Relaxed structures: KO3Br

In KO3Br, every K atom was replaced by Li, Na or Cs. Each began in the structure of KO3Br, and the atoms and the lattice relaxed within its symmetry.

KO3Br (R3m), relaxed in PBE+D3 (CP2K):
{"group": "R3m", "cell": {"a": 6.099, "c": 8.292}, "sites": [["Br", "3a", 0, 0, 0.496], ["K", "3a", 0, 0, 0.9808], ["O", "9b", 0.1848, 0.3695, 0.2461]]}

LiO3Br (R3m), unstable to distortion according to a learned potential, relaxed in PBEsol (VASP):
{"group": "R3m", "cell": {"a": 5.57, "c": 8.84}, "sites": [["Br", "3a", 0, 0, 0.4673], ["Li", "3a", 0, 0, 0.1068], ["O", "9b", 0.1757, 0.3513, 0.2136]]}

LiO3Br (R3m), unstable to distortion according to a learned potential, relaxed in PBE+D3 (CP2K):
{"group": "R3m", "cell": {"a": 5.602, "c": 8.894}, "sites": [["Br", "3a", 0, 0, 0.4721], ["Li", "3a", 0, 0, 0.091], ["O", "9b", 0.1724, 0.3447, 0.2173]]}

NaO3Br (R3m), unstable to distortion according to a learned potential, relaxed in PBEsol (VASP):
{"group": "R3m", "cell": {"a": 5.666, "c": 8.389}, "sites": [["Br", "3a", 0, 0, 0.4829], ["Na", "3a", 0, 0, 0.0333], ["O", "9b", 0.1774, 0.3548, 0.2329]]}

CsO3Br (R3m), relaxed in r2SCAN (VASP):
{"group": "R3m", "cell": {"a": 6.507, "c": 8.208}, "sites": [["Br", "3a", 0, 0, 0.4991], ["Cs", "3a", 0, 0, 0.9668], ["O", "9b", 0.1982, 0.3963, 0.2497]]}

CsO3Br (R3m), relaxed in PBE+D3 (CP2K):
{"group": "R3m", "cell": {"a": 6.654, "c": 8.452}, "sites": [["Br", "3a", 0, 0, 0.5003], ["Cs", "3a", 0, 0, 0.9711], ["O", "9b", 0.197, 0.3941, 0.2479]]}
